Li6InAuS4 (R-3)

Li6InAuS4 was derived from Ag6InAuS4 (R-3; itself made from Na3AuS2 by substitution) by replacing Ag by Li.

Method
VASP relaxed the cell in PBEsol, with PBE PAW potentials (Li_sv, S, In_d, Au), a 520 eV cutoff, Gaussian smearing of 0.1 eV. That geometry also served for the hybrid HSE06@PBE (GPAW). A copy was also relaxed with the machine-learned potential PET-OMAD-S.

Computing times, on virtual CPUs of a shared server
Method | k-points | One run
PBEsol (VASP) | 6×6×6 | not given
HSE06@PBE (GPAW) | 3×3×3 | 1.7 min on 2 CPUs
PET-OMAD-S | n/a | under 1 s on 1 CPU
One run is the wall time to compute the 12-atom cell from scratch, at fixed geometry with those k-points, plus any analysis of its bands, orbitals and charges, which differs between methods.

A machine-learned potential finds that this structure, once disturbed, distorts and gains at least 65 meV per atom. The HSE06@PBE k-mesh misses a band edge, which was reached by a step of 0.23 eV along the PBEsol bands. The formation energy's elemental references include the S8 molecule.

Structure
The crystal is trigonal (R-3). Its primitive cell in extended XYZ format, in Å:
12
Lattice="3.2541 1.8788 5.8906 -3.2541 1.8788 5.8906 0 -3.7575 5.8906" pbc="T T T"
S 0 0 2.329
S 0 0 6.088
S 0 0 11.584
S 0 0 15.343
Li 1.437 -1.901 7.181
Li 0.928 2.195 7.181
Li -2.365 -0.294 7.181
Li -1.437 1.901 10.491
Li -0.928 -2.195 10.491
Li 2.365 0.294 10.491
In 0 0 8.836
Au 0 0 0

Stability
At 0 K, PET-OMAD-S finds it unstable, with imaginary vibration at the zone centre (down to 47i cm⁻¹).

Properties
Property | PBEsol | HSE06@PBE | PET-OMAD-S
Band gap (eV) | 1.30 | 2.00 | n/a
Formation energy (eV/atom) | −0.861 | n/a | −0.863
Volume per atom (Å³) | 18.01 | n/a | 17.92
Bulk modulus (GPa) | n/a | n/a | 28

In PBEsol the gap is indirect; the valence edge is mainly S p and In s.